Computed properties of TaTiMo (P3m1)

This crystal was derived from TaWMo (P3m1; itself made from W by substitution) by replacing W by Ti.

How was it computed?
We optimised the atoms and lattice with plane-wave PBEsol, keeping the symmetry. For comparison we relaxed it with the machine-learned potential PET-OMat-S.

Computing times, on virtual CPUs of a shared Intel Xeon (Granite Rapids) server
Method | k-points | One run
PBEsol | 9×9×13 | 45 s on 1 CPU
r2SCAN | 9×9×13 | 68 s on 1 CPU
PET-OMat-S | n/a | under 1 s on 1 CPU
One run is the wall time to compute the 3-atom cell from scratch, at fixed geometry with those k-points, plus any analysis of its bands, orbitals and charges, which differs between methods.

The plasma energy is the unscreened one, from the bands' slopes on the Fermi surface, which was sampled on a fine grid of its own, and not on the k-mesh. It is not the plasmon's energy, which is shifted by transitions between bands. Among metals that have been measured, Drude fits to optical data mostly come within 10% of such values for simple and noble metals. They are up to about 40% lower for transition metals and their compounds, and lower still for strongly correlated ones. The mean over directions is a root mean square. Spin-orbit coupling can matter with Ta: in tests on metals with 5d elements, it lowered the plasma energy by 5% typically and 17% at most. The resistivity is only the part that phonons cause in a perfect, ordered crystal, by the Boltzmann equation with harmonic phonons and no thermal expansion. In tests, half of 39 compounds measured 1.2 to 2 times PBEsol's, in part from their defects. A third measured more, carbides often several times as much, and a few somewhat less. Spin-orbit coupling is left out, and can matter with Ta: in tests with Ta, W, Re, Ir and Pt, leaving it out put the resistivity 4 to 36% low. The mean over directions is the inverse of the mean conductivity, and is near a polycrystal's value.

Where are the atoms?
Trigonal, P3m1 (No. 156), with a = 4.468 Å, c = 2.828 Å
Mo 1b (1/3, 2/3, 0.663)
Ta 1c (2/3, 1/3, 0.371)
Ti 1a (0, 0, 0.966)

What is known of its stability?
At 0 K, PBEsol finds no imaginary vibration in a supercell of 108 atoms.

What does the calculation predict?
Method | Formation energy (eV/atom) | Volume per atom (Å³) | Resistivity from phonons at 300 K (mean over directions), in μΩ cm | Drude plasma energy (mean over directions), in eV
PBEsol | −0.094 | 16.30 | 26.4 | 5.04
PET-OMat-S | −0.088 | 16.88 | n/a | n/a

It has no band gap in PBEsol, and the states at the Fermi level are mainly Ti d and Ta d.